Crystal record: YScAu2Si2 (P3m1)

YScAu2Si2 was built from YScAu2Ge2 (P3m1) by replacing Ge by Si.

The geometry is from r2SCAN (VASP, 500 eV cutoff) under symmetry constraints. Single-point runs followed with the hybrid HSE06 (VASP) and RPA@r2SCAN (VASP). Values from PBEsol (GPAW) follow a separate relaxation.

Computing times, on virtual CPUs of a shared AMD EPYC server
Method | k-points | One run
r2SCAN (VASP) | 9×9×5 | not given
r2SCAN (GPAW) | 9×9×5 | 3 min on 4 CPUs
PBEsol (GPAW) | 9×9×5 | 2.5 min on 2 CPUs
r2SCAN+rVV10 (VASP) | 9×9×5 | not given
MS-PBEl (VASP) | 9×9×5 | not given
HSE06 (VASP) | 8×8×4 | not given
RPA@r2SCAN (VASP) | n/a | not given
One run is the wall time to compute the 6-atom cell from scratch, at fixed geometry with those k-points, plus any analysis of its bands, orbitals and charges, which differs between methods. HSE06 (VASP) takes its exact exchange from every second k-point along each axis. The RPA's time for a cell covers about twenty starts of its program, on the primitive cell and several k-meshes, which count as one run.

The RPA's numerical error is about 5 meV per atom in a crystal with a clear gap and 15 in one without, or at times three times that, so it doesn't resolve smaller differences. HSE06 tends to make a metal's bands too wide and its moments too large, so a GGA is often nearer to measurement. The density of states is a broadened average over interpolated bands, and can be 20% or more from the value at the Fermi level itself. A review of the runs doubts the density of states, as the average over energy may be far from the value at the Fermi level itself, and can even change the other way.

Method | Formation energy (eV/atom) | Volume per atom (Å³) | Density of states at E_F (states/eV per atom)
r2SCAN | −0.865 | 19.04 | 0.46
HSE06 | n/a | n/a | 0.35
PBEsol | −0.870 | 18.54 | 0.37
RPA@r2SCAN | −0.764 | n/a | n/a

It has no band gap in r2SCAN. It has none in HSE06 either.

At 0 K, the machine-learned potential PET-MAD-S 1.6 finds no imaginary vibration in a supercell of 24 atoms.

data_YScAu2Si2
_symmetry_space_group_name_H-M 'P3m1'
_symmetry_Int_Tables_number 156
_cell_length_a 4.282
_cell_length_b 4.282
_cell_length_c 7.192
_cell_angle_alpha 90
_cell_angle_beta 90
_cell_angle_gamma 120
loop_
_atom_site_label
_atom_site_fract_x
_atom_site_fract_y
_atom_site_fract_z
Sc1 0 0 0.5011
Si1 0.3333 0.6667 0.6997
Si2 0.6667 0.3333 0.2261
Y1 0 0 0.003
Au1 0.3333 0.6667 0.3063
Au2 0.6667 0.3333 0.7606